Computed properties of Sc6BiSbPS3 (C2)

Sc6BiSbPS3 was built from Sc2AsS (R-3m) by replacing 33.3% of the As by P in an ordered pattern, then replacing As by Bi, then replacing 50% of the Bi by Sb in an ordered pattern.

The geometry is from r2SCAN (our DFT code, 500 eV cutoff) under symmetry constraints. Values from the hybrid HSE06 (our DFT code) and PBEsol (our DFT code) follow a separate relaxation.

Computing times, on virtual CPUs of a shared AMD EPYC server
Method | k-points | One run
r2SCAN (our DFT code) | 5×6×6 | 2.7 min on 1 CPU
PBEsol (our DFT code) | 5×6×6 | 91 s on 1 CPU
MGGAC (VASP) | 5×6×6 | not given
SCAN (VASP) | 5×6×6 | not given
HSE06 (our DFT code) | 5×6×6 | 1.7 min on 8 CPUs
One run is the wall time to compute the 12-atom cell from scratch, at fixed geometry with those k-points, plus any analysis of its bands, orbitals and charges, which differs between methods.

The formation energy's elemental references include orthorhombic P and the S8 molecule. HSE06 tends to make a metal's bands too wide and its moments too large, so a GGA is often nearer to measurement. The density of states is a broadened average over interpolated bands, and can be 20% or more from the value at the Fermi level itself. The k-mesh alone can make changes of about 3% in the density of states, so its trend here is hardly resolved.

The crystal is monoclinic (C2). Its primitive cell in POSCAR format:
Sc6BiSbPS3
1.0
-1.9504 -1.126 -6.314
-5.8342 3.3558 -0.0012
5.8451 3.3747 0.0024
S Sc P Sb Bi
3 6 1 1 1
Direct
0.5 0.3423 0.1711
0.5 0.6604 0.8302
0.5 0.9976 0.4988
0.2623 0.0047 0.7846
0.266 0.3043 0.3974
0.2663 0.6909 0.0841
0.7337 0.6909 0.6067
0.7377 0.0047 0.2201
0.734 0.3043 0.907
0 0.9999 0
0 0.3335 0.6668
0 0.6665 0.3332

At 0 K, r2SCAN finds no imaginary vibration at the zone centre.

Property | r2SCAN | HSE06 | PBEsol
Formation energy (eV/atom) | −1.629 | −1.574 | −1.500
Volume per atom (Å³) | 20.68 | 20.47 | 19.86
Bulk modulus (GPa) | n/a | n/a | 87
Density of states within 0.4 eV of E_F (states/eV per atom) | 0.42 | 0.34 | 0.43
Shear modulus (GPa) | n/a | n/a | 51
Debye temperature from elasticity (K) | n/a | n/a | 389

It has no band gap in r2SCAN, and the states at the Fermi level are mainly Sc d. It has none in HSE06 either.